Orthorhombic Ti2V2CN3 from first principles

Ti2V2CN3 was built from Ti2Nb2CN3 (Imm2; itself made from TiNbN2 by substitution) by replacing Nb by V.

Our DFT code relaxed the cell in r2SCAN, with our DFT code's soft PAW datasets, plane waves to 500 eV, Gaussian smearing of 0.1 eV. That geometry also served for the hybrid HSE06 (our DFT code) and the hybrid HSE12+SOC (our DFT code). A copy was also relaxed with PBEsol (our DFT code).

Computing times, on virtual CPUs of a shared AMD EPYC server
Method | k-points | One run
r2SCAN (our DFT code) | 11×11×11 | 76 s on 1 CPU
PBEsol (our DFT code) | 11×11×11 | 66 s on 1 CPU
OFR2 (VASP) | 11×11×11 | not given
rSCAN (VASP) | 11×11×11 | not given
HSE06 (our DFT code) | 9×9×9 | 79 s on 6 CPUs
HSE12+SOC (our DFT code) | 9×9×9 | 10 min on 16 CPUs
RPA@r2SCAN (VASP) | n/a | not given
One run is the wall time to compute the 8-atom cell from scratch, at fixed geometry with those k-points, plus any analysis of its bands, orbitals and charges, which differs between methods. The RPA's time for a cell covers about twenty starts of its program, on the primitive cell and several k-meshes, which count as one run.

The formation energy's elemental references include diamond-cubic C. HSE06 tends to make a metal's bands too wide and its moments too large, so a GGA is often nearer to measurement. HSE12+SOC tends to make a metal's bands too wide and its moments too large, so a GGA is often nearer to measurement. HSE12 is a refit of the screened hybrid HSE06, with more exact exchange. The density of states is a broadened average over interpolated bands, and can be 20% or more from the value at the Fermi level itself.

Property | Method and value
Formation energy (eV/atom) | r2SCAN gives −1.383, PBEsol gives −1.353
Volume per atom (Å³) | r2SCAN gives 9.17, PBEsol gives 8.97
Bulk modulus (GPa) | PBEsol gives 310
Density of states at E_F (states/eV per atom) | r2SCAN gives 0.57, HSE06 gives 0.43, PBEsol gives 0.56, HSE12+SOC gives 0.25
Shear modulus (GPa) | PBEsol gives 196
Debye temperature from elasticity (K) | PBEsol gives 922
Highest phonon at Γ (cm⁻¹) | PBEsol gives 688

It has no band gap in r2SCAN, and the states at the Fermi level are mainly V d and Ti d. It has none in HSE06 or HSE12+SOC either.

At 0 K, PBEsol finds an imaginary vibration in a supercell of 512 atoms, which may only come from too few k-points. The RPA's numerical error is about 5 meV per atom in a crystal with a clear gap and 15 in one without, or at times three times that, so it doesn't resolve smaller differences. In RPA@r2SCAN (VASP), at the r2SCAN geometry, this crystal's formation energy from the elements is −1.239 eV/atom.

The crystal is orthorhombic (Imm2). Its primitive cell in extended XYZ format, in Å:
8
Lattice="-2.097 2.0826 4.2003 2.097 -2.0826 4.2003 2.097 2.0826 -4.2003" pbc="T T T"
C 0 2.083 4.189
N 0 0 6.301
N 2.097 0 4.197
N 0 0 2.093
Ti 0 0 0.009
Ti 2.097 0 2.055
V 0 2.083 2.21
V 0 0 4.148